Computed properties of FeCoPdCu (Pmmm)

This crystal was modelled from FeCoPdNi (Pmmm; itself made from Ni3Fe by substitution) by replacing Ni by Cu.

We optimised the atoms and lattice with plane-wave PBEsol in GPAW, keeping the symmetry.

Computing times, on virtual CPUs of a shared server
Method | k-points | One run
PBEsol (GPAW) | 10×10×10 | 7.4 min on 8 CPUs
One run is the wall time to compute the 4-atom cell from scratch, at fixed geometry with those k-points, plus any analysis of its bands, orbitals and charges, which differs between methods.

The density of states is a broadened average over interpolated bands, and can be 20% or more from the value at the Fermi level itself. The Fermi velocity is from interpolated bands, which at times puts it 10 to 20% too low. Bulk FeCoPdCu was computed with parallel spins. At its relaxed geometry under PBEsol, one antiparallel start ends about 45 meV per magnetic atom higher, and no other order was tried.

{"space_group": "Pmmm (No. 47)", "abc_angstrom": [3.503, 3.637, 3.817], "angles": [90, 90, 90], "sites": [["Fe", "1a", 0, 0, 0], ["Co", "1f", 0.5, 0.5, 0], ["Cu", "1g", 0, 0.5, 0.5], ["Pd", "1d", 0.5, 0, 0.5]]}

Formation energy (eV/atom): PBEsol gives 0.057
Spin moment per atom (μB): PBEsol gives 1.23
Volume per atom (Å³): PBEsol gives 12.15
Density of states at E_F (states/eV per atom): PBEsol gives 0.81
Mean Fermi velocity (10⁵ m/s): PBEsol gives 3.0

It has no band gap in PBEsol, and the states at the Fermi level are mainly Co d and Fe d. The machine-learned potential SevenNet-0 has no result, as it relaxes the crystal to another structure.

In PBEsol it is unstable against its elements.